Relaxed structures: AuInSn

Films of AuInSn were cut with (001) or (110) faces. Each has the bulk's composition, and bare surfaces. Indices refer to the conventional cell of the ordered crystal (C2/m). The in-plane lattice was held at the bulk's, and all atoms relaxed.

AuInSn (C2/m), relaxed in PBE:
{"group": "C2/m", "cell": {"a": 13.581, "b": 3.776, "c": 6.459, "beta": 115.98}, "sites": [["Au", "4i", 0.1181, 0.5, 0.182], ["In", "4i", 0.2072, 0.5, 0.6788], ["Sn", "4i", 0.0382, 0, 0.775]]}

The (001) surface of AuInSn (C2/m), 11.6 Å film, relaxed in PBE:
12
Lattice="3.7769 0 0 -1.8884 6.7888 0 0 0 22.5294" pbc="T T F"
Sn 0 2.504 6.838
In 0 6.677 7.16
Au 1.888 4.589 7.42
Au 1.888 1.798 9.41
Sn 0 3.932 9.726
In 1.888 6.577 10.215
In 1.888 1.984 12.314
Sn 0 4.628 12.803
Au 1.888 6.763 13.12
Au 1.888 3.972 15.109
In 0 1.884 15.37
Sn 0 6.056 15.691

The (110) surface of AuInSn (C2/m), 10.7 Å film, relaxed in PBE:
18
Lattice="6.4635 0.0481 0 -3.0265 6.3632 0 0 0 22.8424" pbc="T T F"
In 0.727 4.412 6.578
Au 3.177 5.722 6.656
Sn 5.071 1.642 7.828
Sn 2.008 0.312 7.922
Au 1.045 2.749 8.839
In 3.52 4.14 9.015
Au 5.986 0.356 10.199
In 0.453 5.259 10.173
Sn 1.746 1.687 11.437
Sn 4.749 2.593 11.406
Au 0.509 3.924 12.644
In 3.016 5.384 12.669
In 2.975 0.14 13.828
Au 5.451 1.531 14.004
Sn 4.487 3.968 14.921
Sn 1.424 2.638 15.015
Au 0.291 4.921 16.187
In 2.742 6.231 16.264
